Relaxed structures: Zr2AgZn6

In Zr2AgZn6, every Ag atom was replaced by Cu, Cd or In. Each began in the structure of Zr2AgZn6, and the atoms and the lattice relaxed within its symmetry.

Zr2AgZn6 (P6/mmm), relaxed in PBEsol (our DFT code):
{"group": "P6/mmm", "cell": {"a": 7.599, "c": 2.874}, "sites": [["Ag", "1a", 0, 0, 0], ["Zn", "6k", 0, 0.3283, 0.5], ["Zr", "2c", "1/3", "2/3", 0]]}

Zr2AgZn6 (P6/mmm), relaxed in SG4 (VASP):
{"group": "P6/mmm", "cell": {"a": 7.617, "c": 2.877}, "sites": [["Ag", "1a", 0, 0, 0], ["Zn", "6k", 0, 0.3284, 0.5], ["Zr", "2c", "1/3", "2/3", 0]]}

Zr2CuZn6 (P6/mmm), relaxed in PBEsol (our DFT code):
{"group": "P6/mmm", "cell": {"a": 7.56, "c": 2.804}, "sites": [["Cu", "1a", 0, 0, 0], ["Zn", "6k", 0, 0.3229, 0.5], ["Zr", "2c", "1/3", "2/3", 0]]}

Zr2CuZn6 (P6/mmm), relaxed in SG4 (VASP):
{"group": "P6/mmm", "cell": {"a": 7.578, "c": 2.809}, "sites": [["Cu", "1a", 0, 0, 0], ["Zn", "6k", 0, 0.3232, 0.5], ["Zr", "2c", "1/3", "2/3", 0]]}

Zr2CdZn6 (P6/mmm), unstable to distortion according to a learned potential, relaxed in PBEsol (our DFT code):
{"group": "P6/mmm", "cell": {"a": 7.552, "c": 3.015}, "sites": [["Cd", "1a", 0, 0, 0], ["Zn", "6k", 0, 0.334, 0.5], ["Zr", "2c", "1/3", "2/3", 0]]}

Zr2CdZn6 (P6/mmm), unstable to distortion according to a learned potential, relaxed in SG4 (VASP):
{"group": "P6/mmm", "cell": {"a": 7.579, "c": 3.011}, "sites": [["Cd", "1a", 0, 0, 0], ["Zn", "6k", 0, 0.3341, 0.5], ["Zr", "2c", "1/3", "2/3", 0]]}

Zr2InZn6 (P6/mmm), unstable to distortion according to a learned potential, relaxed in PBEsol (our DFT code):
{"group": "P6/mmm", "cell": {"a": 7.517, "c": 3.111}, "sites": [["In", "1a", 0, 0, 0], ["Zn", "6k", 0, 0.3363, 0.5], ["Zr", "2c", "1/3", "2/3", 0]]}

Zr2InZn6 (P6/mmm), unstable to distortion according to a learned potential, relaxed in SG4 (VASP):
{"group": "P6/mmm", "cell": {"a": 7.543, "c": 3.102}, "sites": [["In", "1a", 0, 0, 0], ["Zn", "6k", 0, 0.3362, 0.5], ["Zr", "2c", "1/3", "2/3", 0]]}

Zr2CuZn6 (P6/mmm), held on the lattice of Zr2AgZn6, relaxed in r2SCAN (our DFT code):
{"group": "P6/mmm", "cell": {"a": 7.554, "c": 3.01}, "sites": [["Cu", "1a", 0, 0, 0], ["Zn", "6k", 0, 0.3249, 0.5], ["Zr", "2c", "1/3", "2/3", 0]]}

Zr2CuZn6 (P6/mmm), held on the lattice of Zr2AgZn6, relaxed in PBEsol (our DFT code):
{"group": "P6/mmm", "cell": {"a": 7.599, "c": 2.874}, "sites": [["Cu", "1a", 0, 0, 0], ["Zn", "6k", 0, 0.3235, 0.5], ["Zr", "2c", "1/3", "2/3", 0]]}

Zr2CuZn6 (P6/mmm), held on the lattice of Zr2AgZn6, relaxed in SG4 (VASP):
{"group": "P6/mmm", "cell": {"a": 7.617, "c": 2.877}, "sites": [["Cu", "1a", 0, 0, 0], ["Zn", "6k", 0, 0.3238, 0.5], ["Zr", "2c", "1/3", "2/3", 0]]}
